Computed properties of AgIn3As2Se2 (P-4m2)

This crystal was derived from CuIn3As2Se2 (P-4m2) by replacing Cu by Ag.

How was it computed?
We optimised the atoms and lattice with plane-wave PBEsol in VASP, keeping the symmetry. For comparison we relaxed it with the machine-learned potential PET-OMAD-S and r2SCAN (GPAW).

Computing times, on virtual CPUs of a shared server
Method | k-points | One run
PBEsol (VASP) | 6×6×2 | not given
r2SCAN (GPAW) | 6×6×2 | 6.8 min on 6 CPUs
PET-OMAD-S | n/a | under 1 s on 1 CPU
One run is the wall time to compute the 8-atom cell from scratch, at fixed geometry with those k-points, plus any analysis of its bands, orbitals and charges, which differs between methods.

What does the calculation predict?
Formation energy (eV/atom): PBEsol gives −0.275, PET-OMAD-S gives −0.277, r2SCAN gives −0.457
Volume per atom (Å³): PBEsol gives 27.81, PET-OMAD-S gives 27.81, r2SCAN gives 28.24
Bulk modulus (GPa): PBEsol gives 55, PET-OMAD-S gives 52
Highest TO phonon at Γ (cm⁻¹): PBEsol gives 220, PET-OMAD-S gives 219

It has no band gap in PBEsol.

What is known of its stability?
At 0 K, PBEsol finds no imaginary vibration at the zone centre.

Where are the atoms?
data_AgIn3As2Se2
_symmetry_space_group_name_H-M 'P-4m2'
_symmetry_Int_Tables_number 115
_cell_length_a 4.278
_cell_length_b 4.278
_cell_length_c 12.154
_cell_angle_alpha 90
_cell_angle_beta 90
_cell_angle_gamma 90
loop_
_atom_site_label
_atom_site_fract_x
_atom_site_fract_y
_atom_site_fract_z
Ag1 0 0 0
As1 0.5 0 0.374
Se1 0 0.5 0.1222
In1 0.5 0.5 0.2488
In2 0 0 0.5

Ag has 4 Se at 2.60 Å.